Relaxed structures: Mo2STe3

In Mo2STe3, one S atom in 6 (site 2 of 2) was replaced by P or As. All runs used one cell of 36 atoms, in which the atoms and the lattice relaxed.

Mo2STe3 (P3m1), relaxed in r2SCAN+rVV10 (our DFT code):
{"group": "P3m1", "cell": {"a": 3.447, "c": 27.389}, "sites": [["Mo", "1a", 0, 0, 0.1231], ["Mo", "1a", 0, 0, 0.6216], ["Mo", "1b", "1/3", "2/3", 0.3853], ["Mo", "1b", "1/3", "2/3", 0.8596], ["S", "1a", 0, 0, 0.8072], ["S", "1b", "1/3", "2/3", 0.5693], ["Te", "1a", 0, 0, 0.3185], ["Te", "1a", 0, 0, 0.4522], ["Te", "1a", 0, 0, 0.9273], ["Te", "1b", "1/3", "2/3", 0.0564], ["Te", "1b", "1/3", "2/3", 0.1901], ["Te", "1b", "1/3", "2/3", 0.6895]]}

Mo2STe3 (P3m1), relaxed in rVV10 (our DFT code):
{"group": "P3m1", "cell": {"a": 3.502, "c": 27.466}, "sites": [["Mo", "1a", 0, 0, 0.3786], ["Mo", "1a", 0, 0, 0.877], ["Mo", "1b", "1/3", "2/3", 0.141], ["Mo", "1b", "1/3", "2/3", 0.6144], ["S", "1a", 0, 0, 0.1937], ["S", "1b", "1/3", "2/3", 0.4312], ["Te", "1a", 0, 0, 0.0723], ["Te", "1a", 0, 0, 0.5465], ["Te", "1a", 0, 0, 0.682], ["Te", "1b", "1/3", "2/3", 0.3096], ["Te", "1b", "1/3", "2/3", 0.8091], ["Te", "1b", "1/3", "2/3", 0.9446]]}

Mo2STe3 (P3m1), relaxed in SCAN+rVV10 (VASP):
{"group": "P3m1", "cell": {"a": 3.416, "c": 27.557}, "sites": [["Mo", "1a", 0, 0, 0.1232], ["Mo", "1a", 0, 0, 0.6216], ["Mo", "1b", "1/3", "2/3", 0.3862], ["Mo", "1b", "1/3", "2/3", 0.8587], ["S", "1a", 0, 0, 0.8064], ["S", "1b", "1/3", "2/3", 0.5694], ["Te", "1a", 0, 0, 0.3198], ["Te", "1a", 0, 0, 0.4528], ["Te", "1a", 0, 0, 0.9261], ["Te", "1b", "1/3", "2/3", 0.0568], ["Te", "1b", "1/3", "2/3", 0.1899], ["Te", "1b", "1/3", "2/3", 0.6891]]}

P substituting for S (site 2 of 2) in Mo2STe3 (P3m1), 1 in 6, relaxed in r2SCAN+rVV10 (our DFT code):
{"group": "P31m", "cell": {"a": 5.98, "c": 27.276}, "sites": [["Mo", "1a", 0, 0, 0.1405], ["Mo", "1a", 0, 0, 0.6134], ["Mo", "2b", "1/3", "2/3", 0.1405], ["Mo", "2b", "1/3", "2/3", 0.6132], ["Mo", "3c", 0, 0.3333, 0.8761], ["Mo", "3c", 0, 0.3356, 0.3811], ["P", "1a", 0, 0, 0.4314], ["S", "2b", "1/3", "2/3", 0.4326], ["S", "3c", 0, 0.3332, 0.1933], ["Te", "1a", 0, 0, 0.3135], ["Te", "1a", 0, 0, 0.809], ["Te", "1a", 0, 0, 0.9431], ["Te", "2b", "1/3", "2/3", 0.3121], ["Te", "2b", "1/3", "2/3", 0.809], ["Te", "2b", "1/3", "2/3", 0.943], ["Te", "3c", 0, 0.3322, 0.5461], ["Te", "3c", 0, 0.3334, 0.0726], ["Te", "3c", 0, 0.3336, 0.6802]]}

P substituting for S (site 2 of 2) in Mo2STe3 (P3m1), 1 in 6, relaxed in rVV10 (our DFT code):
{"group": "P31m", "cell": {"a": 6.074, "c": 27.384}, "sites": [["Mo", "1a", 0, 0, 0.141], ["Mo", "1a", 0, 0, 0.6136], ["Mo", "2b", "1/3", "2/3", 0.1411], ["Mo", "2b", "1/3", "2/3", 0.6134], ["Mo", "3c", 0, 0.3333, 0.8766], ["Mo", "3c", 0, 0.335, 0.3804], ["P", "1a", 0, 0, 0.4311], ["S", "2b", "1/3", "2/3", 0.4322], ["S", "3c", 0, 0.3331, 0.194], ["Te", "1a", 0, 0, 0.3118], ["Te", "1a", 0, 0, 0.8085], ["Te", "1a", 0, 0, 0.9443], ["Te", "2b", "1/3", "2/3", 0.3106], ["Te", "2b", "1/3", "2/3", 0.8085], ["Te", "2b", "1/3", "2/3", 0.9443], ["Te", "3c", 0, 0.3323, 0.5454], ["Te", "3c", 0, 0.3334, 0.0721], ["Te", "3c", 0, 0.3336, 0.6812]]}

P substituting for S (site 2 of 2) in Mo2STe3 (P3m1), 1 in 6, relaxed in SCAN+rVV10 (VASP):
{"group": "P31m", "cell": {"a": 5.927, "c": 27.376}, "sites": [["Mo", "1a", 0, 0, 0.1412], ["Mo", "1a", 0, 0, 0.6127], ["Mo", "2b", "1/3", "2/3", 0.1413], ["Mo", "2b", "1/3", "2/3", 0.6125], ["Mo", "3c", 0, 0.3333, 0.8756], ["Mo", "3c", 0, 0.3357, 0.3814], ["P", "1a", 0, 0, 0.4321], ["S", "2b", "1/3", "2/3", 0.433], ["S", "3c", 0, 0.3332, 0.194], ["Te", "1a", 0, 0, 0.3141], ["Te", "1a", 0, 0, 0.8086], ["Te", "1a", 0, 0, 0.9424], ["Te", "2b", "1/3", "2/3", 0.3127], ["Te", "2b", "1/3", "2/3", 0.8086], ["Te", "2b", "1/3", "2/3", 0.9424], ["Te", "3c", 0, 0.3321, 0.5455], ["Te", "3c", 0, 0.3334, 0.0735], ["Te", "3c", 0, 0.3336, 0.6793]]}

As substituting for S (site 2 of 2) in Mo2STe3 (P3m1), 1 in 6, relaxed in r2SCAN+rVV10 (our DFT code):
{"group": "P31m", "cell": {"a": 5.989, "c": 27.28}, "sites": [["As", "1a", 0, 0, 0.4349], ["Mo", "1a", 0, 0, 0.1404], ["Mo", "1a", 0, 0, 0.6138], ["Mo", "2b", "1/3", "2/3", 0.1404], ["Mo", "2b", "1/3", "2/3", 0.6136], ["Mo", "3c", 0, 0.3333, 0.8763], ["Mo", "3c", 0, 0.3445, 0.3799], ["S", "2b", "1/3", "2/3", 0.4319], ["S", "3c", 0, 0.333, 0.193], ["Te", "1a", 0, 0, 0.3148], ["Te", "1a", 0, 0, 0.8092], ["Te", "1a", 0, 0, 0.9431], ["Te", "2b", "1/3", "2/3", 0.3105], ["Te", "2b", "1/3", "2/3", 0.8092], ["Te", "2b", "1/3", "2/3", 0.9431], ["Te", "3c", 0, 0.3324, 0.5466], ["Te", "3c", 0, 0.3334, 0.0725], ["Te", "3c", 0, 0.3335, 0.6805]]}

As substituting for S (site 2 of 2) in Mo2STe3 (P3m1), 1 in 6, relaxed in rVV10 (our DFT code):
{"group": "P31m", "cell": {"a": 6.083, "c": 27.403}, "sites": [["As", "1a", 0, 0, 0.4347], ["Mo", "1a", 0, 0, 0.1409], ["Mo", "1a", 0, 0, 0.6142], ["Mo", "2b", "1/3", "2/3", 0.141], ["Mo", "2b", "1/3", "2/3", 0.614], ["Mo", "3c", 0, 0.3333, 0.8767], ["Mo", "3c", 0, 0.3451, 0.3789], ["S", "2b", "1/3", "2/3", 0.4312], ["S", "3c", 0, 0.3329, 0.1937], ["Te", "1a", 0, 0, 0.3131], ["Te", "1a", 0, 0, 0.8088], ["Te", "1a", 0, 0, 0.9444], ["Te", "2b", "1/3", "2/3", 0.3085], ["Te", "2b", "1/3", "2/3", 0.8088], ["Te", "2b", "1/3", "2/3", 0.9443], ["Te", "3c", 0, 0.3325, 0.5462], ["Te", "3c", 0, 0.3334, 0.0721], ["Te", "3c", 0, 0.3335, 0.6817]]}

As substituting for S (site 2 of 2) in Mo2STe3 (P3m1), 1 in 6, relaxed in SCAN+rVV10 (VASP):
{"group": "P31m", "cell": {"a": 5.933, "c": 27.415}, "sites": [["As", "1a", 0, 0, 0.4355], ["Mo", "1a", 0, 0, 0.1412], ["Mo", "1a", 0, 0, 0.6129], ["Mo", "2b", "1/3", "2/3", 0.1413], ["Mo", "2b", "1/3", "2/3", 0.6128], ["Mo", "3c", 0, 0.3333, 0.8756], ["Mo", "3c", 0, 0.344, 0.3804], ["S", "2b", "1/3", "2/3", 0.4324], ["S", "3c", 0, 0.333, 0.1939], ["Te", "1a", 0, 0, 0.3153], ["Te", "1a", 0, 0, 0.8087], ["Te", "1a", 0, 0, 0.9422], ["Te", "2b", "1/3", "2/3", 0.3112], ["Te", "2b", "1/3", "2/3", 0.8087], ["Te", "2b", "1/3", "2/3", 0.9422], ["Te", "3c", 0, 0.3324, 0.546], ["Te", "3c", 0, 0.3334, 0.0736], ["Te", "3c", 0, 0.3335, 0.6795]]}
